Computed properties of HfIn2 (P4/mmm)

HfIn2 was built from NbIn2 (Cmmm) by replacing Nb by Hf.

The geometry is from r2SCAN (our DFT code, 500 eV cutoff) under symmetry constraints. Values from the hybrid HSE06 (our DFT code) follow a separate relaxation.

Computing times, on virtual CPUs of a shared AMD EPYC server
Method | k-points | One run
r2SCAN (our DFT code) | 12×12×5 | 34 s on 1 CPU
TM (VASP) | 12×12×5 | not given
r2SCAN+D3(BJ) (our DFT code) | 12×12×5 | 23 s on 1 CPU
HSE06 (our DFT code) | 10×10×4 | 54 s on 2 CPUs
HSEsol (our DFT code) | 10×10×4 | 49 s on 2 CPUs
RPA@r2SCAN (VASP) | n/a | not given
One run is the wall time to compute the 3-atom cell from scratch, at fixed geometry with those k-points, plus any analysis of its bands, orbitals and charges, which differs between methods. The RPA's time for a cell covers about twenty starts of its program, on the primitive cell and several k-meshes, which count as one run.

The plasma energy is the unscreened one, from the bands' slopes on the Fermi surface, which was sampled on a fine grid of its own, and not on the k-mesh. It is not the plasmon's energy, which is shifted by transitions between bands. Among metals that have been measured, Drude fits to optical data mostly come within 10% of such values for simple and noble metals. They are up to about 40% lower for transition metals and their compounds, and lower still for strongly correlated ones. The mean over directions is a root mean square. Spin-orbit coupling can matter with Hf: in tests on metals with 5d elements, it lowered the plasma energy by 5% typically and 17% at most. The resistivity is only the part that phonons cause in a perfect, ordered crystal, by the Boltzmann equation with harmonic phonons and no thermal expansion. ABINIT's is scaled to our DFT code's PBEsol plasma energy. In tests, half of 74 compounds measured 1.1 to 2 times r2SCAN's value, or 1.2 to 2.1 times PBEsol's, in part from their defects. A quarter measured more, carbides often several times as much, and a few about a third less than was computed. Spin-orbit coupling is left out, and can matter with Hf: in tests with Ta, W, Re, Ir and Pt, leaving it out put the resistivity 4 to 36% low. The mean over directions is the inverse of the mean conductivity, and is near a polycrystal's value. HSE06 tends to make a metal's bands too wide and its moments too large, so a GGA is often nearer to measurement.

data_HfIn2
_symmetry_space_group_name_H-M 'P4/mmm'
_symmetry_Int_Tables_number 123
_cell_length_a 3.107
_cell_length_b 3.107
_cell_length_c 7.291
_cell_angle_alpha 90
_cell_angle_beta 90
_cell_angle_gamma 90
loop_
_atom_site_label
_atom_site_fract_x
_atom_site_fract_y
_atom_site_fract_z
Hf1 0 0 0
In1 0.5 0.5 0.303

Property | Method and value
Formation energy (eV/atom) | r2SCAN gives −0.173, HSE06 gives −0.117
Volume per atom (Å³) | r2SCAN gives 23.46, HSE06 gives 23.61
Resistivity from phonons at 300 K (mean over directions), in μΩ cm | r2SCAN gives 16.9
Drude plasma energy (mean over directions), in eV | r2SCAN gives 5.27

It has no band gap in r2SCAN, and the states at the Fermi level are mainly Hf d and In p. It has none in HSE06 or HSEsol either.

At 0 K, r2SCAN finds no imaginary vibration in a supercell of 96 atoms. The RPA's numerical error is about 5 meV per atom in a crystal with a clear gap and 15 in one without, or at times three times that, so it doesn't resolve smaller differences. In RPA@r2SCAN (VASP), at the r2SCAN geometry, this crystal's formation energy from the elements is −0.100 eV/atom.